Sn3GeS6Se2 (C2/m)

This crystal was derived from Sn2S3Se (R-3m; itself made from SnS2 by substitution) by replacing 25% of the Sn by Ge in an ordered pattern.

How was it computed?
LDA: plane-wave DFT (our DFT code), gave the structure
PET-OMAD-S: machine-learned potential, relaxed for itself

Computing times, on virtual CPUs of a shared Intel Xeon (Granite Rapids) server
Method | k-points | Work | Runs | Total CPU time
LDA (our DFT code) | 5×5×5 | 5 cells of 12 atoms, relaxed, with elastic constants | 152 | 4.9 h
PET-OMAD-S | n/a | 5 cells of 12 atoms, relaxed, some with phonons and elastic constants | 143 | 4 min
This crystal was computed as one of a series. A total includes any relaxation, mostly from another method's geometry, and further runs for band edges, spin states, other properties or references, whose cells and meshes can differ.

The formation energy's elemental references include the S8 molecule.

Where are the atoms?
The crystal is monoclinic (C2/m). Its primitive cell in extended XYZ format, in Å:
12
Lattice="3.6775 2.1477 5.882 -3.5122 2.0278 5.8217 -0.0212 -4.2587 5.882" pbc="T T T"
S 1.865 -1.077 10.271
S 0.228 2.128 10.171
S -1.729 -1.262 10.171
S -1.721 0.994 7.315
S -0.084 -2.211 7.415
S 1.873 1.179 7.415
Se 0.177 -0.102 13.066
Se -0.033 0.019 4.519
Ge -1.756 1.014 2.911
Sn -0.011 -2.129 2.941
Sn 1.839 1.074 2.941
Sn 0 0 0

Ge has 4 S at 2.42 and 2 Se at 2.56 Å.

What does the calculation predict?
Property | LDA | PET-OMAD-S
Band gap (eV) | 0.16 | n/a
Formation energy (eV/atom) | −0.408 | −0.362
Volume per atom (Å³) | 22.28 | 22.70
Bulk modulus (GPa) | 46 | 41
Shear modulus (GPa) | 28 | 27
Debye temperature from elasticity (K) | 284 | 276

The LDA gap is so narrow that the bands may be crossed or inverted. Local-orbital PBE in the program SIESTA disagrees on the volume per atom, giving 24.61 Å³.

What is known of its stability?
At 0 K, PET-OMAD-S finds no imaginary vibration at the zone centre. Its LDA energy of mixing from Sn2S3Se and Ge2S3Se in the R-3m structure is +9 meV/atom.